Relaxed structures: In3BiTe4

One point defect at a time was put into In3BiTe4: Bi-on-In antisite (site 2 of 2); Te vacancy (next to 2 Bi and 4 In); Bi vacancy. The perfect cell has 32 atoms. Its lattice was held, and the atoms relaxed.

A neutral Bi-on-In antisite (site 2 of 2) in In3BiTe4 (I4/mmm), 32-atom cell, relaxed in r2SCAN:
{"group": "I-42m", "cell": {"a": 8.974, "c": 25.099}, "sites": [["Bi", "2b", 0, 0, 0.5], ["Bi", "8i", 0.2492, 0.2492, 0.1267], ["In", "2a", 0, 0, 0], ["In", "4c", 0, 0.5, 0], ["In", "4d", 0, 0.5, 0.25], ["In", "4e", 0, 0, 0.2486], ["In", "8i", 0.2494, 0.2494, 0.8753], ["Te", "4e", 0, 0, 0.1258], ["Te", "4e", 0, 0, 0.3738], ["Te", "8h", 0, 0.5, 0.1257], ["Te", "8i", 0.2496, 0.2496, 0.4994], ["Te", "8i", 0.2497, 0.2497, 0.7508]]}

A neutral Bi-on-In antisite (site 2 of 2) in In3BiTe4 (I4/mmm), 32-atom cell, relaxed in PBEsol:
{"group": "I-42m", "cell": {"a": 8.86, "c": 24.846}, "sites": [["Bi", "2b", 0, 0, 0.5], ["Bi", "8i", 0.2493, 0.2493, 0.1264], ["In", "2a", 0, 0, 0], ["In", "4c", 0, 0.5, 0], ["In", "4d", 0, 0.5, 0.25], ["In", "4e", 0, 0, 0.2485], ["In", "8i", 0.2495, 0.2495, 0.8753], ["Te", "4e", 0, 0, 0.1254], ["Te", "4e", 0, 0, 0.3736], ["Te", "8h", 0, 0.5, 0.1256], ["Te", "8i", 0.2494, 0.2494, 0.9992], ["Te", "8i", 0.2497, 0.2497, 0.7512]]}

A neutral Te vacancy (next to 2 Bi and 4 In) in In3BiTe4 (I4/mmm), 32-atom cell, relaxed in r2SCAN:
{"group": "Fmm2", "cell": {"a": 12.691, "b": 25.099, "c": 12.691}, "sites": [["Bi", "8c", 0, 0.2472, 0.6181], ["Bi", "8d", 0.2465, 0, 0.8634], ["In", "4a", 0, 0, 0.1301], ["In", "4a", 0, 0, 0.4817], ["In", "8b", 0.25, 0.25, 0.3691], ["In", "8c", 0, 0.1182, 0.3664], ["In", "8c", 0, 0.1241, 0.8682], ["In", "16e", 0.2496, 0.1232, 0.6185], ["Te", "4a", 0, 0, 0.8832], ["Te", "8b", 0.25, 0.25, 0.1198], ["Te", "8c", 0, 0.1239, 0.627], ["Te", "8c", 0, 0.1273, 0.117], ["Te", "8c", 0, 0.2455, 0.3705], ["Te", "8d", 0.2295, 0, 0.6167], ["Te", "16e", 0.2425, 0.1245, 0.8697]]}

A neutral Te vacancy (next to 2 Bi and 4 In) in In3BiTe4 (I4/mmm), 32-atom cell, relaxed in PBEsol:
{"group": "Fmm2", "cell": {"a": 12.529, "b": 24.846, "c": 12.529}, "sites": [["Bi", "8c", 0, 0.2468, 0.6177], ["Bi", "8d", 0.2499, 0, 0.8651], ["In", "4a", 0, 0, 0.1261], ["In", "4a", 0, 0, 0.4917], ["In", "8b", 0.25, 0.25, 0.3691], ["In", "8c", 0, 0.1164, 0.3664], ["In", "8c", 0, 0.1247, 0.8682], ["In", "16e", 0.2499, 0.1237, 0.6188], ["Te", "4a", 0, 0, 0.8792], ["Te", "8b", 0.25, 0.25, 0.1195], ["Te", "8c", 0, 0.122, 0.6247], ["Te", "8c", 0, 0.1269, 0.1173], ["Te", "8c", 0, 0.245, 0.3695], ["Te", "8d", 0.2331, 0, 0.6172], ["Te", "16e", 0.244, 0.1251, 0.8696]]}

A neutral Bi vacancy in In3BiTe4 (I4/mmm), 32-atom cell, relaxed in r2SCAN:
{"group": "I4/mmm", "cell": {"a": 8.974, "c": 25.099}, "sites": [["Bi", "2b", 0, 0, 0.5], ["Bi", "4d", 0, 0.5, 0.25], ["In", "4c", 0, 0.5, 0], ["In", "4e", 0, 0, 0.2464], ["In", "16m", 0.2482, 0.2482, 0.1229], ["Te", "4e", 0, 0, 0.1271], ["Te", "4e", 0, 0, 0.3725], ["Te", "8f", 0.25, 0.25, 0.25], ["Te", "8g", 0, 0.5, 0.124], ["Te", "8h", 0.2491, 0.2491, 0.5]]}

A neutral Bi vacancy in In3BiTe4 (I4/mmm), 32-atom cell, relaxed in PBEsol:
{"group": "I4/mmm", "cell": {"a": 8.86, "c": 24.846}, "sites": [["Bi", "2b", 0, 0, 0.5], ["Bi", "4d", 0, 0.5, 0.25], ["In", "4c", 0, 0.5, 0], ["In", "4e", 0, 0, 0.2454], ["In", "16m", 0.2486, 0.2486, 0.1231], ["Te", "4e", 0, 0, 0.1252], ["Te", "4e", 0, 0, 0.3724], ["Te", "8f", 0.25, 0.25, 0.25], ["Te", "8g", 0, 0.5, 0.1238], ["Te", "8h", 0.2495, 0.2495, 0]]}
